Relaxed structures: Sn3PtS6Se2

One point defect at a time was put into Sn3PtS6Se2: Pt-on-S antisite (site 2 of 6); S-on-Se antisite (next to 3 Pt). The perfect cell has 36 atoms. Its lattice was held, and the atoms relaxed.

Sn3PtS6Se2 (P3m1), relaxed in rVV10:
{"group": "P3m1", "cell": {"a": 3.752, "c": 23.129}, "sites": [["Pt", "1a", 0, 0, 0.0568], ["S", "1a", 0, 0, 0.8831], ["S", "1b", "1/3", "2/3", 0.0046], ["S", "1b", "1/3", "2/3", 0.2382], ["S", "1b", "1/3", "2/3", 0.5027], ["S", "1b", "1/3", "2/3", 0.7546], ["S", "1c", "2/3", "1/3", 0.6314], ["Se", "1a", 0, 0, 0.3747], ["Se", "1c", "2/3", "1/3", 0.1141], ["Sn", "1a", 0, 0, 0.5675], ["Sn", "1c", "2/3", "1/3", 0.3033], ["Sn", "1c", "2/3", "1/3", 0.8192]]}

A neutral Pt-on-S antisite (site 2 of 6) in Sn3PtS6Se2 (P3m1), 36-atom cell, relaxed in r2SCAN+D3(BJ):
{"group": "P31m", "cell": {"a": 6.355, "c": 23.509}, "sites": [["Pt", "1a", 0, 0, 0.2246], ["Pt", "3c", 0, 0.6665, 0.0661], ["S", "1a", 0, 0, 0.0158], ["S", "1a", 0, 0, 0.5012], ["S", "1a", 0, 0, 0.7608], ["S", "2b", "1/3", "2/3", 0.0153], ["S", "2b", "1/3", "2/3", 0.2317], ["S", "2b", "1/3", "2/3", 0.5013], ["S", "2b", "1/3", "2/3", 0.7609], ["S", "3c", 0, 0.3333, 0.6257], ["S", "3c", 0, 0.6669, 0.8852], ["Se", "3c", 0, 0.3258, 0.1222], ["Se", "3c", 0, 0.661, 0.3633], ["Sn", "3c", 0, 0.3252, 0.2939], ["Sn", "3c", 0, 0.3332, 0.8231], ["Sn", "3c", 0, 0.6667, 0.5636]]}

A neutral Pt-on-S antisite (site 2 of 6) in Sn3PtS6Se2 (P3m1), 36-atom cell, relaxed in rVV10:
{"group": "P31m", "cell": {"a": 6.499, "c": 23.129}, "sites": [["Pt", "1a", 0, 0, 0.2247], ["Pt", "3c", 0, 0.6665, 0.0635], ["S", "1a", 0, 0, 0.0117], ["S", "1a", 0, 0, 0.5002], ["S", "1a", 0, 0, 0.7573], ["S", "2b", "1/3", "2/3", 0.0113], ["S", "2b", "1/3", "2/3", 0.2309], ["S", "2b", "1/3", "2/3", 0.5003], ["S", "2b", "1/3", "2/3", 0.7575], ["S", "3c", 0, 0.3332, 0.6293], ["S", "3c", 0, 0.6671, 0.8862], ["Se", "3c", 0, 0.3254, 0.1217], ["Se", "3c", 0, 0.6608, 0.3684], ["Sn", "3c", 0, 0.3267, 0.2961], ["Sn", "3c", 0, 0.3331, 0.8219], ["Sn", "3c", 0, 0.6667, 0.565]]}

A neutral S-on-Se antisite (next to 3 Pt) in Sn3PtS6Se2 (P3m1), 36-atom cell, relaxed in r2SCAN+D3(BJ):
{"group": "P31m", "cell": {"a": 6.355, "c": 23.509}, "sites": [["Pt", "3c", 0, 0.3295, 0.0581], ["S", "1a", 0, 0, 0.1076], ["S", "1a", 0, 0, 0.6285], ["S", "2b", "1/3", "2/3", 0.6285], ["S", "3c", 0, 0.333, 0.882], ["S", "3c", 0, 0.6627, 0.0078], ["S", "3c", 0, 0.6664, 0.7579], ["S", "3c", 0, 0.6667, 0.5044], ["S", "3c", 0, 0.6673, 0.2397], ["Se", "2b", "1/3", "2/3", 0.1136], ["Se", "3c", 0, 0.3336, 0.3709], ["Sn", "1a", 0, 0, 0.3023], ["Sn", "1a", 0, 0, 0.82], ["Sn", "2b", "1/3", "2/3", 0.3022], ["Sn", "2b", "1/3", "2/3", 0.8202], ["Sn", "3c", 0, 0.3333, 0.5667]]}

A neutral S-on-Se antisite (next to 3 Pt) in Sn3PtS6Se2 (P3m1), 36-atom cell, relaxed in rVV10:
{"group": "P31m", "cell": {"a": 6.499, "c": 23.129}, "sites": [["Pt", "3c", 0, 0.3292, 0.0585], ["S", "1a", 0, 0, 0.1093], ["S", "1a", 0, 0, 0.631], ["S", "2b", "1/3", "2/3", 0.631], ["S", "3c", 0, 0.3328, 0.8839], ["S", "3c", 0, 0.6622, 0.0066], ["S", "3c", 0, 0.6663, 0.7554], ["S", "3c", 0, 0.6667, 0.5022], ["S", "3c", 0, 0.6674, 0.2368], ["Se", "2b", "1/3", "2/3", 0.1158], ["Se", "3c", 0, 0.3337, 0.3732], ["Sn", "1a", 0, 0, 0.3019], ["Sn", "1a", 0, 0, 0.8198], ["Sn", "2b", "1/3", "2/3", 0.3017], ["Sn", "2b", "1/3", "2/3", 0.82], ["Sn", "3c", 0, 0.3333, 0.567]]}
